Relaxed structures: CaAs

A uniaxial stress strained CaAs along [0001]. Positive strain is tensile. The atoms and the rest of the lattice relaxed, so that the only stress is the imposed one.

CaAs (P-62m), -1% uniaxial strain along [0001], relaxed in r2SCAN (VASP):
{"group": "P-62m", "cell": {"a": 7.884, "c": 5.867}, "sites": [["As", "2e", 0, 0, 0.2872], ["As", "4h", "1/3", "2/3", 0.2174], ["Ca", "3f", 0, 0.3161, 0], ["Ca", "3g", 0, 0.65, 0.5]]}

CaAs (P-62m), -1% uniaxial strain along [0001], relaxed in PBEsol (Quantum ESPRESSO):
{"group": "P-62m", "cell": {"a": 7.814, "c": 5.772}, "sites": [["As", "2e", 0, 0, 0.2825], ["As", "4h", "1/3", "2/3", 0.2232], ["Ca", "3f", 0, 0.3188, 0], ["Ca", "3g", 0, 0.6517, 0.5]]}

CaAs (P-62m), -0.5% uniaxial strain along [0001], relaxed in r2SCAN (VASP):
{"group": "P-62m", "cell": {"a": 7.878, "c": 5.896}, "sites": [["As", "2e", 0, 0, 0.2881], ["As", "4h", "1/3", "2/3", 0.2167], ["Ca", "3f", 0, 0.3157, 0], ["Ca", "3g", 0, 0.6496, 0.5]]}

CaAs (P-62m), -0.5% uniaxial strain along [0001], relaxed in PBEsol (Quantum ESPRESSO):
{"group": "P-62m", "cell": {"a": 7.806, "c": 5.801}, "sites": [["As", "2e", 0, 0, 0.2836], ["As", "4h", "1/3", "2/3", 0.2226], ["Ca", "3f", 0, 0.3183, 0], ["Ca", "3g", 0, 0.6512, 0.5]]}

CaAs (P-62m), +0.5% uniaxial strain along [0001], relaxed in r2SCAN (VASP):
{"group": "P-62m", "cell": {"a": 7.864, "c": 5.956}, "sites": [["As", "2e", 0, 0, 0.2899], ["As", "4h", "1/3", "2/3", 0.215], ["Ca", "3f", 0, 0.3148, 0], ["Ca", "3g", 0, 0.6488, 0.5]]}

CaAs (P-62m), +0.5% uniaxial strain along [0001], relaxed in PBEsol (Quantum ESPRESSO):
{"group": "P-62m", "cell": {"a": 7.789, "c": 5.86}, "sites": [["As", "2e", 0, 0, 0.2857], ["As", "4h", "1/3", "2/3", 0.2213], ["Ca", "3f", 0, 0.3174, 0], ["Ca", "3g", 0, 0.6501, 0.5]]}

CaAs (P-62m), +1% uniaxial strain along [0001], relaxed in r2SCAN (VASP):
{"group": "P-62m", "cell": {"a": 7.857, "c": 5.985}, "sites": [["As", "2e", 0, 0, 0.2909], ["As", "4h", "1/3", "2/3", 0.2144], ["Ca", "3f", 0, 0.3144, 0], ["Ca", "3g", 0, 0.6483, 0.5]]}

CaAs (P-62m), +1% uniaxial strain along [0001], relaxed in PBEsol (Quantum ESPRESSO):
{"group": "P-62m", "cell": {"a": 7.781, "c": 5.889}, "sites": [["As", "2e", 0, 0, 0.2867], ["As", "4h", "1/3", "2/3", 0.2206], ["Ca", "3f", 0, 0.317, 0], ["Ca", "3g", 0, 0.6495, 0.5]]}

CaAs (P-62m), +1% uniaxial strain along [0001], other dimensions held, relaxed in r2SCAN (VASP):
{"group": "P-62m", "cell": {"a": 7.871, "c": 5.985}, "sites": [["As", "2e", 0, 0, 0.2907], ["As", "4h", "1/3", "2/3", 0.2143], ["Ca", "3f", 0, 0.3145, 0], ["Ca", "3g", 0, 0.6485, 0.5]]}

CaAs (P-62m), +1% uniaxial strain along [0001], other dimensions held, relaxed in PBEsol (Quantum ESPRESSO):
{"group": "P-62m", "cell": {"a": 7.797, "c": 5.889}, "sites": [["As", "2e", 0, 0, 0.2866], ["As", "4h", "1/3", "2/3", 0.2206], ["Ca", "3f", 0, 0.3171, 0], ["Ca", "3g", 0, 0.6497, 0.5]]}
